Trigonal Sn2InN from first principles

This crystal was modelled from Hf2InN (R-3m) by replacing Hf by Sn.

How was it computed?
r2SCAN: meta-GGA DFT (our DFT code), gave the structure
HSE06: hybrid DFT (our DFT code), relaxed for itself
PBEsol: plane-wave DFT (our DFT code), relaxed for itself

Computing times, on virtual CPUs of a shared AMD EPYC server
Method | k-points | One run
r2SCAN (our DFT code) | 13×13×13 | 59 s on 1 CPU
r2SCAN (VASP) | 13×13×13 | not given
PBEsol (our DFT code) | 13×13×13 | 40 s on 1 CPU
r2SCAN+SOC (our DFT code) | 13×13×13 | 1.7 min on 4 CPUs
HSE06 (our DFT code) | 11×11×11 | 34 s on 8 CPUs
HSE12s (our DFT code) | 11×11×11 | 35 s on 8 CPUs
RPA@r2SCAN (VASP) | n/a | not given
One run is the wall time to compute the 4-atom cell from scratch, at fixed geometry with those k-points, plus any analysis of its bands, orbitals and charges, which differs between methods. The RPA's time for a cell covers about twenty starts of its program, on the primitive cell and several k-meshes, which count as one run.

A machine-learned potential finds that this structure, once disturbed, distorts and gains at least 100 meV per atom. r2SCAN: This metal's phonons change too much with the k-mesh or smearing to give. The Fermi velocity is from interpolated bands, which at times puts it 10 to 20% too low. HSE06 tends to make a metal's bands too wide and its moments too large, so a GGA is often nearer to measurement. The density of states is a broadened average over interpolated bands, and can be 20% or more from the value at the Fermi level itself.

What does the calculation predict?
Property | r2SCAN | HSE06 | PBEsol
Formation energy (eV/atom) | 0.339 | 0.407 | 0.202
Volume per atom (Å³) | 20.82 | 20.70 | 20.27
Bulk modulus (GPa) | n/a | 56 | 60
Density of states at E_F (states/eV per atom) | 0.30 | 0.30 | 0.32
Shear modulus (GPa) | n/a | n/a | 18
Mean Fermi velocity (10⁵ m/s) | 10.9 | 11.1 | 10.3

It has no band gap in r2SCAN. It has none in HSE06 or HSE12s either. Local-orbital rev-vdW-DF2 in the program CP2K disagrees on the volume per atom, giving 22.32 Å³. r2SCAN-L in the program VASP has no result, as it failed a test of convergence.

What is known of its stability?
At 0 K, r2SCAN finds it unstable, with imaginary vibration at the zone centre (down to 128i cm⁻¹). In r2SCAN it is unstable against its elements. The RPA's numerical error is about 5 meV per atom in a crystal with a clear gap and 15 in one without, or at times three times that, so it doesn't resolve smaller differences. In RPA@r2SCAN (VASP), at the r2SCAN geometry, this crystal's formation energy from the elements is 0.304 eV/atom.

Where are the atoms?
data_Sn2InN
_symmetry_space_group_name_H-M 'R-3m'
_symmetry_Int_Tables_number 166
_cell_length_a 3.279
_cell_length_b 3.279
_cell_length_c 26.845
_cell_angle_alpha 90
_cell_angle_beta 90
_cell_angle_gamma 120
loop_
_atom_site_label
_atom_site_fract_x
_atom_site_fract_y
_atom_site_fract_z
N1 0 0 0.5
In1 0 0 0
Sn1 0 0 0.222